Relaxed structures: InGaSe2

Biaxial strain was applied to InGaSe2 in the (110) plane. Positive strain is tensile. Indices refer to the conventional cell of the ordered crystal (I4/mcm). The atoms and the rest of the lattice relaxed, so that the only stress is the imposed one.

InGaSe2 (I4/mcm), unstable to distortion according to a learned potential, relaxed in WC (GPAW):
{"group": "I4/mcm", "cell": {"a": 7.887, "c": 6.292}, "sites": [["Ga", "4b", 0, 0.5, 0.25], ["In", "4a", 0, 0, 0.25], ["Se", "8h", 0.1682, 0.3318, 0.5]]}

InGaSe2 (I4/mcm), -1.5% biaxial strain in the (110) plane, relaxed in r2SCAN (VASP):
{"group": "Fmmm", "cell": {"a": 6.236, "b": 11.31, "c": 11.629}, "sites": [["Ga", "8g", 0.2499, 0, 0], ["In", "8f", 0.25, 0.25, 0.25], ["Se", "8h", 0, 0.1642, 0], ["Se", "8i", 0, 0, 0.3399]]}

InGaSe2 (I4/mcm), -1.5% biaxial strain in the (110) plane, relaxed in PBEsol (VASP):
{"group": "Fmmm", "cell": {"a": 6.189, "b": 11.01, "c": 11.32}, "sites": [["Ga", "8g", 0.2499, 0, 0], ["In", "8f", 0.25, 0.25, 0.25], ["Se", "8h", 0, 0.1702, 0], ["Se", "8i", 0, 0, 0.3341]]}

InGaSe2 (I4/mcm), -1.5% biaxial strain in the (110) plane, relaxed in LDA (CP2K):
{"group": "Fmmm", "cell": {"a": 6.144, "b": 10.894, "c": 11.202}, "sites": [["Ga", "8g", 0.2499, 0, 0], ["In", "8f", 0.25, 0.25, 0.25], ["Se", "8h", 0, 0.1712, 0], ["Se", "8i", 0, 0, 0.333]]}

InGaSe2 (I4/mcm), -0.75% biaxial strain in the (110) plane, relaxed in r2SCAN (VASP):
{"group": "Fmmm", "cell": {"a": 6.284, "b": 11.396, "c": 11.555}, "sites": [["Ga", "8g", 0.2499, 0, 0.5], ["In", "8f", 0.25, 0.25, 0.25], ["Se", "8h", 0, 0.1626, 0.5], ["Se", "8i", 0, 0, 0.1605]]}

InGaSe2 (I4/mcm), -0.75% biaxial strain in the (110) plane, relaxed in PBEsol (VASP):
{"group": "Fmmm", "cell": {"a": 6.236, "b": 11.094, "c": 11.246}, "sites": [["Ga", "8g", 0.2499, 0, 0], ["In", "8f", 0.25, 0.25, 0.25], ["Se", "8h", 0, 0.1685, 0], ["Se", "8i", 0, 0, 0.3336]]}

InGaSe2 (I4/mcm), -0.75% biaxial strain in the (110) plane, relaxed in LDA (CP2K):
{"group": "Fmmm", "cell": {"a": 6.19, "b": 10.977, "c": 11.129}, "sites": [["Ga", "8g", 0.25, 0, 0], ["In", "8f", 0.25, 0.25, 0.25], ["Se", "8h", 0, 0.1696, 0], ["Se", "8i", 0, 0, 0.3325]]}

InGaSe2 (I4/mcm), +0.75% biaxial strain in the (110) plane, relaxed in r2SCAN (VASP):
{"group": "Fmmm", "cell": {"a": 6.379, "b": 11.41, "c": 11.568}, "sites": [["Ga", "8g", 0.2499, 0, 0], ["In", "8f", 0.25, 0.25, 0.25], ["Se", "8h", 0, 0.1614, 0], ["Se", "8i", 0, 0, 0.3406]]}

InGaSe2 (I4/mcm), +0.75% biaxial strain in the (110) plane, relaxed in PBEsol (VASP):
{"group": "Fmmm", "cell": {"a": 6.33, "b": 11.11, "c": 11.262}, "sites": [["Ga", "8g", 0.2499, 0, 0], ["In", "8f", 0.25, 0.25, 0.25], ["Se", "8h", 0, 0.1673, 0], ["Se", "8i", 0, 0, 0.3348]]}

InGaSe2 (I4/mcm), +0.75% biaxial strain in the (110) plane, relaxed in LDA (CP2K):
{"group": "Fmmm", "cell": {"a": 6.284, "b": 10.991, "c": 11.142}, "sites": [["Ga", "8g", 0.2499, 0, 0.5], ["In", "8f", 0.25, 0.25, 0.25], ["Se", "8h", 0, 0.1684, 0.5], ["Se", "8i", 0, 0, 0.1663]]}

InGaSe2 (I4/mcm), +1.5% biaxial strain in the (110) plane, relaxed in r2SCAN (VASP):
{"group": "Fmmm", "cell": {"a": 6.426, "b": 11.343, "c": 11.654}, "sites": [["Ga", "8g", 0.2498, 0, 0], ["In", "8f", 0.25, 0.25, 0.25], ["Se", "8h", 0, 0.1619, 0], ["Se", "8i", 0, 0, 0.3421]]}

InGaSe2 (I4/mcm), +1.5% biaxial strain in the (110) plane, relaxed in PBEsol (VASP):
{"group": "Fmmm", "cell": {"a": 6.377, "b": 11.046, "c": 11.345}, "sites": [["Ga", "8g", 0.2498, 0, 0.5], ["In", "8f", 0.25, 0.25, 0.25], ["Se", "8h", 0, 0.1677, 0.5], ["Se", "8i", 0, 0, 0.1635]]}

InGaSe2 (I4/mcm), +1.5% biaxial strain in the (110) plane, relaxed in WC (GPAW):
{"group": "Fmmm", "cell": {"a": 6.386, "b": 11.019, "c": 11.322}, "sites": [["Ga", "8g", 0.2498, 0, 0.5], ["In", "8f", 0.25, 0.25, 0.25], ["Se", "8h", 0, 0.1691, 0.5], ["Se", "8i", 0, 0, 0.1649]]}

InGaSe2 (I4/mcm), +1.5% biaxial strain in the (110) plane, relaxed in LDA (CP2K):
{"group": "Fmmm", "cell": {"a": 6.331, "b": 10.926, "c": 11.225}, "sites": [["Ga", "8g", 0.2499, 0, 0], ["In", "8f", 0.25, 0.25, 0.25], ["Se", "8h", 0, 0.1688, 0], ["Se", "8i", 0, 0, 0.3353]]}

InGaSe2 (I4/mcm), +1.5% biaxial strain in the (110) plane, other dimensions held, relaxed in r2SCAN (VASP):
{"group": "Fmmm", "cell": {"a": 6.426, "b": 11.482, "c": 11.654}, "sites": [["Ga", "8g", 0.2498, 0, 0], ["In", "8f", 0.25, 0.25, 0.25], ["Se", "8h", 0, 0.1601, 0], ["Se", "8i", 0, 0, 0.3421]]}

InGaSe2 (I4/mcm), +1.5% biaxial strain in the (110) plane, other dimensions held, relaxed in PBEsol (VASP):
{"group": "Fmmm", "cell": {"a": 6.377, "b": 11.178, "c": 11.345}, "sites": [["Ga", "8g", 0.2499, 0, 0.5], ["In", "8f", 0.25, 0.25, 0.25], ["Se", "8h", 0, 0.1659, 0.5], ["Se", "8i", 0, 0, 0.1636]]}

InGaSe2 (I4/mcm), +1.5% biaxial strain in the (110) plane, other dimensions held, relaxed in LDA (CP2K):
{"group": "Fmmm", "cell": {"a": 6.331, "b": 11.06, "c": 11.225}, "sites": [["Ga", "8g", 0.2499, 0, 0.5], ["In", "8f", 0.25, 0.25, 0.25], ["Se", "8h", 0, 0.167, 0.5], ["Se", "8i", 0, 0, 0.1647]]}
